Relaxed structures: Sc4As3Se

In Sc4As3Se, every As atom was replaced by P or Sb. Each began in the structure of Sc4As3Se, and the atoms and the lattice relaxed within its symmetry.

Sc4As3Se (Pm-3m), relaxed in optB86b-vdW (VASP):
{"group": "Pm-3m", "cell": {"a": 5.446}, "sites": [["As", "3d", 0, 0, 0.5], ["Sc", "1a", 0, 0, 0], ["Sc", "3c", 0, 0.5, 0.5], ["Se", "1b", 0.5, 0.5, 0.5]]}

Sc4As3Se (Pm-3m), relaxed in BEEF-vdW (VASP):
{"group": "Pm-3m", "cell": {"a": 5.494}, "sites": [["As", "3d", 0, 0, 0.5], ["Sc", "1a", 0, 0, 0], ["Sc", "3c", 0, 0.5, 0.5], ["Se", "1b", 0.5, 0.5, 0.5]]}

Sc4As3Se (Pm-3m), relaxed in r2SCAN+SOC (our DFT code):
{"group": "Pm-3m", "cell": {"a": 5.465}, "sites": [["As", "3d", 0, 0, 0.5], ["Sc", "1a", 0, 0, 0], ["Sc", "3c", 0, 0.5, 0.5], ["Se", "1b", 0.5, 0.5, 0.5]]}

Sc4As3Se (Pm-3m), relaxed in optB88-vdW (SIESTA):
{"group": "Pm-3m", "cell": {"a": 5.474}, "sites": [["As", "3d", 0, 0, 0.5], ["Sc", "1a", 0, 0, 0], ["Sc", "3c", 0, 0.5, 0.5], ["Se", "1b", 0.5, 0.5, 0.5]]}

Sc4P3Se (Pm-3m), relaxed in optB86b-vdW (VASP):
{"group": "Pm-3m", "cell": {"a": 5.319}, "sites": [["P", "3d", 0, 0, 0.5], ["Sc", "1a", 0, 0, 0], ["Sc", "3c", 0, 0.5, 0.5], ["Se", "1b", 0.5, 0.5, 0.5]]}

Sc4P3Se (Pm-3m), relaxed in BEEF-vdW (VASP):
{"group": "Pm-3m", "cell": {"a": 5.353}, "sites": [["P", "3d", 0, 0, 0.5], ["Sc", "1a", 0, 0, 0], ["Sc", "3c", 0, 0.5, 0.5], ["Se", "1b", 0.5, 0.5, 0.5]]}

Sc4P3Se (Pm-3m), relaxed in r2SCAN+SOC (our DFT code):
{"group": "Pm-3m", "cell": {"a": 5.345}, "sites": [["P", "3d", 0, 0, 0.5], ["Sc", "1a", 0, 0, 0], ["Sc", "3c", 0, 0.5, 0.5], ["Se", "1b", 0.5, 0.5, 0.5]]}

Sc4P3Se (Pm-3m), relaxed in optB88-vdW (SIESTA):
{"group": "Pm-3m", "cell": {"a": 5.348}, "sites": [["P", "3d", 0, 0, 0.5], ["Sc", "1a", 0, 0, 0], ["Sc", "3c", 0, 0.5, 0.5], ["Se", "1b", 0.5, 0.5, 0.5]]}

Sc4Sb3Se (Pm-3m), relaxed in optB86b-vdW (VASP):
{"group": "Pm-3m", "cell": {"a": 5.759}, "sites": [["Sb", "3d", 0, 0, 0.5], ["Sc", "1a", 0, 0, 0], ["Sc", "3c", 0, 0.5, 0.5], ["Se", "1b", 0.5, 0.5, 0.5]]}

Sc4Sb3Se (Pm-3m), relaxed in BEEF-vdW (VASP):
{"group": "Pm-3m", "cell": {"a": 5.822}, "sites": [["Sb", "3d", 0, 0, 0.5], ["Sc", "1a", 0, 0, 0], ["Sc", "3c", 0, 0.5, 0.5], ["Se", "1b", 0.5, 0.5, 0.5]]}

Sc4Sb3Se (Pm-3m), relaxed in r2SCAN+SOC (our DFT code):
{"group": "Pm-3m", "cell": {"a": 5.789}, "sites": [["Sb", "3d", 0, 0, 0.5], ["Sc", "1a", 0, 0, 0], ["Sc", "3c", 0, 0.5, 0.5], ["Se", "1b", 0.5, 0.5, 0.5]]}

Sc4Sb3Se (Pm-3m), relaxed in HSE06 (our DFT code):
{"group": "Pm-3m", "cell": {"a": 5.773}, "sites": [["Sb", "3d", 0, 0, 0.5], ["Sc", "1a", 0, 0, 0], ["Sc", "3c", 0, 0.5, 0.5], ["Se", "1b", 0.5, 0.5, 0.5]]}

Sc4Sb3Se (Pm-3m), relaxed in optB88-vdW (SIESTA):
{"group": "Pm-3m", "cell": {"a": 5.796}, "sites": [["Sb", "3d", 0, 0, 0.5], ["Sc", "1a", 0, 0, 0], ["Sc", "3c", 0, 0.5, 0.5], ["Se", "1b", 0.5, 0.5, 0.5]]}

Sc4Sb3Se (Pm-3m), held on the lattice of Sc4As3Se, relaxed in r2SCAN (our DFT code):
{"group": "Pm-3m", "cell": {"a": 5.466}, "sites": [["Sb", "3d", 0, 0, 0.5], ["Sc", "1a", 0, 0, 0], ["Sc", "3c", 0, 0.5, 0.5], ["Se", "1b", 0.5, 0.5, 0.5]]}

Sc4Sb3Se (Pm-3m), held on the lattice of Sc4As3Se, relaxed in PBEsol (our DFT code):
{"group": "Pm-3m", "cell": {"a": 5.403}, "sites": [["Sb", "3d", 0, 0, 0.5], ["Sc", "1a", 0, 0, 0], ["Sc", "3c", 0, 0.5, 0.5], ["Se", "1b", 0.5, 0.5, 0.5]]}

Sc4Sb3Se (Pm-3m), held on the lattice of Sc4As3Se, relaxed in optB86b-vdW (VASP):
{"group": "Pm-3m", "cell": {"a": 5.446}, "sites": [["Sb", "3d", 0, 0, 0.5], ["Sc", "1a", 0, 0, 0], ["Sc", "3c", 0, 0.5, 0.5], ["Se", "1b", 0.5, 0.5, 0.5]]}

Sc4Sb3Se (Pm-3m), held on the lattice of Sc4As3Se, relaxed in BEEF-vdW (VASP):
{"group": "Pm-3m", "cell": {"a": 5.494}, "sites": [["Sb", "3d", 0, 0, 0.5], ["Sc", "1a", 0, 0, 0], ["Sc", "3c", 0, 0.5, 0.5], ["Se", "1b", 0.5, 0.5, 0.5]]}

Sc4Sb3Se (Pm-3m), held on the lattice of Sc4As3Se, relaxed in r2SCAN+SOC (our DFT code):
{"group": "Pm-3m", "cell": {"a": 5.465}, "sites": [["Sb", "3d", 0, 0, 0.5], ["Sc", "1a", 0, 0, 0], ["Sc", "3c", 0, 0.5, 0.5], ["Se", "1b", 0.5, 0.5, 0.5]]}

Sc4Sb3Se (Pm-3m), held on the lattice of Sc4As3Se, relaxed in HSE06 (our DFT code):
{"group": "Pm-3m", "cell": {"a": 5.455}, "sites": [["Sb", "3d", 0, 0, 0.5], ["Sc", "1a", 0, 0, 0], ["Sc", "3c", 0, 0.5, 0.5], ["Se", "1b", 0.5, 0.5, 0.5]]}

Sc4Sb3Se (Pm-3m), held on the lattice of Sc4As3Se, relaxed in optB88-vdW (SIESTA):
{"group": "Pm-3m", "cell": {"a": 5.474}, "sites": [["Sb", "3d", 0, 0, 0.5], ["Sc", "1a", 0, 0, 0], ["Sc", "3c", 0, 0.5, 0.5], ["Se", "1b", 0.5, 0.5, 0.5]]}
